Relaxed structures: Sn3Si3C2Ge4

Biaxial strain was applied to Sn3Si3C2Ge4 in the (100) plane. Positive strain is tensile. Indices refer to the conventional cell of the ordered crystal (Pmm2). The atoms and the rest of the lattice relaxed, so that the only stress is the imposed one.

Sn3Si3C2Ge4 (Pmm2), relaxed in PBEsol (GPAW):
{"group": "Pmm2", "cell": {"a": 3.786, "b": 3.896, "c": 16.172}, "sites": [["C", "1b", 0, 0.5, 0.4673], ["C", "1c", 0.5, 0, 0.5561], ["Ge", "1b", 0, 0.5, 0.0794], ["Ge", "1b", 0, 0.5, 0.6961], ["Ge", "1c", 0.5, 0, 0.2884], ["Ge", "1c", 0.5, 0, 0.9063], ["Si", "1a", 0, 0, 0.6102], ["Si", "1a", 0, 0, 0.9945], ["Si", "1d", 0.5, 0.5, 0.5128], ["Sn", "1a", 0, 0, 0.3978], ["Sn", "1d", 0.5, 0.5, 0.1878], ["Sn", "1d", 0.5, 0.5, 0.8032]]}

Sn3Si3C2Ge4 (Pmm2), -2% biaxial strain in the (100) plane, relaxed in r2SCAN (VASP):
{"group": "Pmm2", "cell": {"a": 3.8, "b": 3.863, "c": 16.024}, "sites": [["C", "1b", 0, 0.5, 0.4411], ["C", "1c", 0.5, 0, 0.5347], ["Ge", "1b", 0, 0.5, 0.0907], ["Ge", "1b", 0, 0.5, 0.713], ["Ge", "1c", 0.5, 0, 0.2988], ["Ge", "1c", 0.5, 0, 0.9202], ["Si", "1a", 0, 0, 0.0064], ["Si", "1a", 0, 0, 0.3854], ["Si", "1d", 0.5, 0.5, 0.4884], ["Sn", "1a", 0, 0, 0.6089], ["Sn", "1d", 0.5, 0.5, 0.1966], ["Sn", "1d", 0.5, 0.5, 0.816]]}

Sn3Si3C2Ge4 (Pmm2), -2% biaxial strain in the (100) plane, relaxed in PBEsol (GPAW):
{"group": "Pmm2", "cell": {"a": 3.818, "b": 3.874, "c": 15.849}, "sites": [["C", "1b", 0, 0.5, 0.4444], ["C", "1c", 0.5, 0, 0.5301], ["Ge", "1b", 0, 0.5, 0.0924], ["Ge", "1b", 0, 0.5, 0.709], ["Ge", "1c", 0.5, 0, 0.3034], ["Ge", "1c", 0.5, 0, 0.9186], ["Si", "1a", 0, 0, 0.0065], ["Si", "1a", 0, 0, 0.3923], ["Si", "1d", 0.5, 0.5, 0.4872], ["Sn", "1a", 0, 0, 0.6029], ["Sn", "1d", 0.5, 0.5, 0.2002], ["Sn", "1d", 0.5, 0.5, 0.8131]]}

Sn3Si3C2Ge4 (Pmm2), -1% biaxial strain in the (100) plane, relaxed in r2SCAN (VASP):
{"group": "Pmm2", "cell": {"a": 3.824, "b": 3.839, "c": 16.188}, "sites": [["C", "1b", 0, 0.5, 0.4639], ["C", "1c", 0.5, 0, 0.5594], ["Ge", "1b", 0, 0.5, 0.0787], ["Ge", "1b", 0, 0.5, 0.7015], ["Ge", "1c", 0.5, 0, 0.2857], ["Ge", "1c", 0.5, 0, 0.9086], ["Si", "1a", 0, 0, 0.6164], ["Si", "1a", 0, 0, 0.994], ["Si", "1d", 0.5, 0.5, 0.5115], ["Sn", "1a", 0, 0, 0.391], ["Sn", "1d", 0.5, 0.5, 0.1845], ["Sn", "1d", 0.5, 0.5, 0.8048]]}

Sn3Si3C2Ge4 (Pmm2), -1% biaxial strain in the (100) plane, relaxed in PBEsol (GPAW):
{"group": "Pmm2", "cell": {"a": 3.835, "b": 3.857, "c": 16.011}, "sites": [["C", "1b", 0, 0.5, 0.4687], ["C", "1c", 0.5, 0, 0.5558], ["Ge", "1b", 0, 0.5, 0.0804], ["Ge", "1b", 0, 0.5, 0.6967], ["Ge", "1c", 0.5, 0, 0.2898], ["Ge", "1c", 0.5, 0, 0.9068], ["Si", "1a", 0, 0, 0.6092], ["Si", "1a", 0, 0, 0.9938], ["Si", "1d", 0.5, 0.5, 0.5128], ["Sn", "1a", 0, 0, 0.3975], ["Sn", "1d", 0.5, 0.5, 0.1874], ["Sn", "1d", 0.5, 0.5, 0.8012]]}

Sn3Si3C2Ge4 (Pmm2), +1% biaxial strain in the (100) plane, relaxed in r2SCAN (VASP):
{"group": "Pmm2", "cell": {"a": 3.767, "b": 3.916, "c": 16.515}, "sites": [["C", "1b", 0, 0.5, 0.4622], ["C", "1c", 0.5, 0, 0.5604], ["Ge", "1b", 0, 0.5, 0.0774], ["Ge", "1b", 0, 0.5, 0.7012], ["Ge", "1c", 0.5, 0, 0.2838], ["Ge", "1c", 0.5, 0, 0.9077], ["Si", "1a", 0, 0, 0.6182], ["Si", "1a", 0, 0, 0.9945], ["Si", "1d", 0.5, 0.5, 0.512], ["Sn", "1a", 0, 0, 0.3913], ["Sn", "1d", 0.5, 0.5, 0.185], ["Sn", "1d", 0.5, 0.5, 0.8063]]}

Sn3Si3C2Ge4 (Pmm2), +1% biaxial strain in the (100) plane, relaxed in PBEsol (GPAW):
{"group": "Pmm2", "cell": {"a": 3.752, "b": 3.935, "c": 16.334}, "sites": [["C", "1b", 0, 0.5, 0.4663], ["C", "1c", 0.5, 0, 0.5564], ["Ge", "1b", 0, 0.5, 0.0788], ["Ge", "1b", 0, 0.5, 0.6956], ["Ge", "1c", 0.5, 0, 0.2876], ["Ge", "1c", 0.5, 0, 0.9059], ["Si", "1a", 0, 0, 0.6109], ["Si", "1a", 0, 0, 0.9949], ["Si", "1d", 0.5, 0.5, 0.5129], ["Sn", "1a", 0, 0, 0.3981], ["Sn", "1d", 0.5, 0.5, 0.1883], ["Sn", "1d", 0.5, 0.5, 0.8042]]}

Sn3Si3C2Ge4 (Pmm2), +2% biaxial strain in the (100) plane, relaxed in r2SCAN (VASP):
{"group": "Pmm2", "cell": {"a": 3.74, "b": 3.955, "c": 16.679}, "sites": [["C", "1b", 0, 0.5, 0.4615], ["C", "1c", 0.5, 0, 0.5609], ["Ge", "1b", 0, 0.5, 0.0769], ["Ge", "1b", 0, 0.5, 0.7009], ["Ge", "1c", 0.5, 0, 0.2829], ["Ge", "1c", 0.5, 0, 0.9075], ["Si", "1a", 0, 0, 0.6187], ["Si", "1a", 0, 0, 0.9948], ["Si", "1d", 0.5, 0.5, 0.5121], ["Sn", "1a", 0, 0, 0.3914], ["Sn", "1d", 0.5, 0.5, 0.1852], ["Sn", "1d", 0.5, 0.5, 0.8071]]}

Sn3Si3C2Ge4 (Pmm2), +2% biaxial strain in the (100) plane, relaxed in PBEsol (GPAW):
{"group": "Pmm2", "cell": {"a": 3.713, "b": 3.974, "c": 16.496}, "sites": [["C", "1b", 0, 0.5, 0.4654], ["C", "1c", 0.5, 0, 0.5569], ["Ge", "1b", 0, 0.5, 0.0781], ["Ge", "1b", 0, 0.5, 0.6948], ["Ge", "1c", 0.5, 0, 0.2867], ["Ge", "1c", 0.5, 0, 0.9056], ["Si", "1a", 0, 0, 0.6114], ["Si", "1a", 0, 0, 0.9952], ["Si", "1d", 0.5, 0.5, 0.5134], ["Sn", "1a", 0, 0, 0.3985], ["Sn", "1d", 0.5, 0.5, 0.1888], ["Sn", "1d", 0.5, 0.5, 0.8052]]}

Sn3Si3C2Ge4 (Pmm2), +2% biaxial strain in the (100) plane, other dimensions held, relaxed in r2SCAN (VASP):
{"group": "Pmm2", "cell": {"a": 3.793, "b": 3.955, "c": 16.679}, "sites": [["C", "1b", 0, 0.5, 0.4618], ["C", "1c", 0.5, 0, 0.5608], ["Ge", "1b", 0, 0.5, 0.0773], ["Ge", "1b", 0, 0.5, 0.7015], ["Ge", "1c", 0.5, 0, 0.2834], ["Ge", "1c", 0.5, 0, 0.9076], ["Si", "1a", 0, 0, 0.6187], ["Si", "1a", 0, 0, 0.9945], ["Si", "1d", 0.5, 0.5, 0.5119], ["Sn", "1a", 0, 0, 0.391], ["Sn", "1d", 0.5, 0.5, 0.1849], ["Sn", "1d", 0.5, 0.5, 0.8066]]}

Sn3Si3C2Ge4 (Pmm2), +2% biaxial strain in the (100) plane, other dimensions held, relaxed in PBEsol (GPAW):
{"group": "Pmm2", "cell": {"a": 3.786, "b": 3.974, "c": 16.496}, "sites": [["C", "1b", 0, 0.5, 0.4663], ["C", "1c", 0.5, 0, 0.5565], ["Ge", "1b", 0, 0.5, 0.0788], ["Ge", "1b", 0, 0.5, 0.6957], ["Ge", "1c", 0.5, 0, 0.2875], ["Ge", "1c", 0.5, 0, 0.9059], ["Si", "1a", 0, 0, 0.6111], ["Si", "1a", 0, 0, 0.9947], ["Si", "1d", 0.5, 0.5, 0.5128], ["Sn", "1a", 0, 0, 0.3981], ["Sn", "1d", 0.5, 0.5, 0.1883], ["Sn", "1d", 0.5, 0.5, 0.8043]]}
